Relaxed structures: Ca3CdO4

In Ca3CdO4, one O atom in 16 (next to 5 Ca and 1 Cd) was replaced by P or Cl. All runs used one cell of 32 atoms, in which the atoms and the lattice relaxed.

Ca3CdO4 (Cmmm), relaxed in r2SCAN (VASP):
{"group": "Cmmm", "cell": {"a": 6.737, "b": 9.565, "c": 3.394}, "sites": [["Ca", "2b", 0, 0.5, 0], ["Ca", "4f", 0.25, 0.25, 0.5], ["Cd", "2a", 0, 0, 0], ["O", "4h", 0.2476, 0.5, 0.5], ["O", "4i", 0, 0.2526, 0]]}

P substituting for O (next to 5 Ca and 1 Cd) in Ca3CdO4 (Cmmm), 1 in 16, spin-polarized, relaxed in PBEsol (VASP):
{"group": "Fmm2", "cell": {"a": 6.899, "b": 13.658, "c": 19.079}, "sites": [["Ca", "4a", 0, 0, 0.2492], ["Ca", "4a", 0, 0, 0.7431], ["Ca", "8c", 0, 0.244, 0.0013], ["Ca", "16e", 0.2286, 0.1337, 0.3743], ["Ca", "16e", 0.2471, 0.1266, 0.624], ["Cd", "4a", 0, 0, 0.0095], ["Cd", "4a", 0, 0, 0.4992], ["Cd", "8c", 0, 0.2472, 0.7473], ["O", "4a", 0, 0, 0.1252], ["O", "4a", 0, 0, 0.3722], ["O", "4a", 0, 0, 0.6254], ["O", "8c", 0, 0.2452, 0.875], ["O", "8c", 0, 0.2485, 0.1246], ["O", "16e", 0.2364, 0.1325, 0.5019], ["O", "16e", 0.2475, 0.1239, 0.2488], ["P", "4a", 0, 0, 0.8835]]}

Cl substituting for O (next to 5 Ca and 1 Cd) in Ca3CdO4 (Cmmm), 1 in 16, relaxed in r2SCAN (VASP):
{"group": "Fmm2", "cell": {"a": 6.898, "b": 13.71, "c": 19.454}, "sites": [["Ca", "4a", 0, 0, 0.2502], ["Ca", "4a", 0, 0, 0.74], ["Ca", "8c", 0, 0.2473, 0.0015], ["Ca", "16e", 0.2294, 0.1344, 0.374], ["Ca", "16e", 0.2495, 0.1263, 0.6247], ["Cd", "4a", 0, 0, 0.0138], ["Cd", "4a", 0, 0, 0.4995], ["Cd", "8c", 0, 0.2475, 0.7465], ["Cl", "4a", 0, 0, 0.8771], ["O", "4a", 0, 0, 0.13], ["O", "4a", 0, 0, 0.3727], ["O", "4a", 0, 0, 0.6243], ["O", "8c", 0, 0.2452, 0.8786], ["O", "8c", 0, 0.2495, 0.1223], ["O", "16e", 0.2485, 0.1211, 0.7504], ["O", "16e", 0.2487, 0.1278, 0.4996]]}

Cl substituting for O (next to 5 Ca and 1 Cd) in Ca3CdO4 (Cmmm), 1 in 16, relaxed in PBEsol (VASP):
{"group": "Fmm2", "cell": {"a": 6.858, "b": 13.604, "c": 19.333}, "sites": [["Ca", "4a", 0, 0, 0.2501], ["Ca", "4a", 0, 0, 0.7401], ["Ca", "8c", 0, 0.2471, 0.0015], ["Ca", "16e", 0.2293, 0.1344, 0.3739], ["Ca", "16e", 0.2495, 0.1263, 0.6246], ["Cd", "4a", 0, 0, 0.0139], ["Cd", "4a", 0, 0, 0.4995], ["Cd", "8c", 0, 0.2476, 0.7464], ["Cl", "4a", 0, 0, 0.8771], ["O", "4a", 0, 0, 0.1305], ["O", "4a", 0, 0, 0.3721], ["O", "4a", 0, 0, 0.6248], ["O", "8c", 0, 0.2453, 0.8788], ["O", "8c", 0, 0.2494, 0.122], ["O", "16e", 0.2487, 0.1209, 0.7504], ["O", "16e", 0.2488, 0.1284, 0.4996]]}
